Relaxed structures: SrBiNO2

Hydrostatic pressure was applied to SrBiNO2. The atoms and the lattice relaxed at each pressure.

SrBiNO2 (I4/mcm), unstable to distortion according to a learned potential, relaxed in PBEsol (GPAW):
{"group": "I4/mcm", "cell": {"a": 5.911, "c": 8.454}, "sites": [["Bi", "4c", 0, 0, 0], ["N", "4a", 0, 0, 0.25], ["O", "8h", 0.1809, 0.3191, 0], ["Sr", "4b", 0, 0.5, 0.25]]}

SrBiNO2 (I4/mcm), at 2.5 GPa, relaxed in PBEsol (GPAW):
{"group": "I4/mcm", "cell": {"a": 5.861, "c": 8.409}, "sites": [["Bi", "4c", 0, 0, 0], ["N", "4a", 0, 0, 0.25], ["O", "8h", 0.1796, 0.3204, 0], ["Sr", "4b", 0, 0.5, 0.25]]}

SrBiNO2 (I4/mcm), at 5 GPa, relaxed in PBEsol (GPAW):
{"group": "I4/mcm", "cell": {"a": 5.816, "c": 8.37}, "sites": [["Bi", "4c", 0, 0, 0], ["N", "4a", 0, 0, 0.25], ["O", "8h", 0.1785, 0.3215, 0], ["Sr", "4b", 0, 0.5, 0.25]]}

SrBiNO2 (I4/mcm), at 7.5 GPa, relaxed in PBEsol (GPAW):
{"group": "I4/mcm", "cell": {"a": 5.776, "c": 8.335}, "sites": [["Bi", "4c", 0, 0, 0], ["N", "4a", 0, 0, 0.25], ["O", "8h", 0.1774, 0.3226, 0], ["Sr", "4b", 0, 0.5, 0.25]]}
